TaLi5Zn4 (P4/mmm)

TaLi5Zn4 was built from TaPd5Zn4 (P4/mmm) by replacing Pd by Li.

How was it computed?
The DFT code relaxed the cell in r2SCAN, with the DFT code's soft PAW datasets, plane waves to 500 eV, Gaussian smearing of 0.1 eV. A copy was also relaxed with the hybrid HSE06, PBEsol and the machine-learned potential MACE-MPA-0.

Computing times, on virtual CPUs of a shared AMD EPYC server
Method | k-points | One run
r2SCAN | 11×11×2 | 53 s on 1 CPU
PBEsol | 11×11×2 | 27 s on 1 CPU
r2SCAN+rVV10 | 11×11×2 | 42 s on 1 CPU
HSE06 | 10×10×2 | 2.1 min on 4 CPUs
MACE-MPA-0 | n/a | 1 s on 1 CPU
One run is the wall time to compute the 10-atom cell from scratch, at fixed geometry with those k-points, plus any analysis of its bands, orbitals and charges, which differs between methods.

The cell's proportions changed by 33% as it relaxed. A machine-learned potential finds that this structure, once disturbed, distorts and gains at least 21 meV per atom. HSE06 tends to make a metal's bands too wide and its moments too large, so a GGA is often nearer to measurement. The density of states is a broadened average over interpolated bands, and can be 20% or more from the value at the Fermi level itself.

What does the calculation predict?
Property | r2SCAN | HSE06 | PBEsol | MACE-MPA-0
Formation energy (eV/atom) | 0.027 | 0.039 | 0.020 | −0.017
Volume per atom (Å³) | 15.21 | 15.74 | 14.88 | 15.58
Density of states at E_F (states/eV per atom) | 0.45 | 0.40 | 0.46 | n/a
Highest phonon at Γ (cm⁻¹) | n/a | n/a | 360 | 291

It has no band gap in r2SCAN. It has none in HSE06 either. With 14×14×3 k-points in place of 11×11×2, r2SCAN gives a density of states at E_F of 0.40 states/eV per atom.

What is known of its stability?
At 0 K, r2SCAN finds it unstable against strain. In r2SCAN it is unstable against its elements.

Where are the atoms?
The crystal is tetragonal, P4/mmm (No. 123), with a = 2.647 Å, c = 21.722 Å. Its sites are Zn 2g (0, 0, 0.2109), 2g (0, 0, 0.4038); Li 1d (1/2, 1/2, 1/2), 2h (1/2, 1/2, 0.1137), 2h (1/2, 1/2, 0.3076); Ta 1a (0, 0, 0).